Relaxed structures: Cs2ReCl6

In Cs2ReCl6, every Re atom was replaced by Mo or Ta. Each began in the structure of Cs2ReCl6, and the atoms and the lattice relaxed within its symmetry.

Cs2ReCl6 (Fm-3m), spin-polarized, relaxed in PBE (GPAW):
{"group": "Fm-3m", "cell": {"a": 10.56}, "sites": [["Cl", "24e", 0, 0, 0.2252], ["Cs", "8c", 0.25, 0.25, 0.25], ["Re", "4a", 0, 0, 0]]}

Cs2ReCl6 (Fm-3m), spin-polarized, relaxed in RPBE (SIESTA):
{"group": "Fm-3m", "cell": {"a": 10.902}, "sites": [["Cl", "24e", 0, 0, 0.22], ["Cs", "8c", 0.25, 0.25, 0.25], ["Re", "4a", 0, 0, 0]]}

Cs2MoCl6 (Fm-3m), spin-polarized, relaxed in PBE (GPAW):
{"group": "Fm-3m", "cell": {"a": 10.547}, "sites": [["Cl", "24e", 0, 0, 0.2275], ["Cs", "8c", 0.25, 0.25, 0.25], ["Mo", "4a", 0, 0, 0]]}

Cs2TaCl6 (Fm-3m), relaxed in PBE (GPAW):
{"group": "Fm-3m", "cell": {"a": 10.585}, "sites": [["Cl", "24e", 0, 0, 0.2291], ["Cs", "8c", 0.25, 0.25, 0.25], ["Ta", "4a", 0, 0, 0]]}

Cs2TaCl6 (Fm-3m), relaxed in PBEsol (VASP):
{"group": "Fm-3m", "cell": {"a": 10.215}, "sites": [["Cl", "24e", 0, 0, 0.2349], ["Cs", "8c", 0.25, 0.25, 0.25], ["Ta", "4a", 0, 0, 0]]}

Cs2TaCl6 (Fm-3m), relaxed in RPBE (SIESTA):
{"group": "Fm-3m", "cell": {"a": 10.953}, "sites": [["Cl", "24e", 0, 0, 0.2227], ["Cs", "8c", 0.25, 0.25, 0.25], ["Ta", "4a", 0, 0, 0]]}
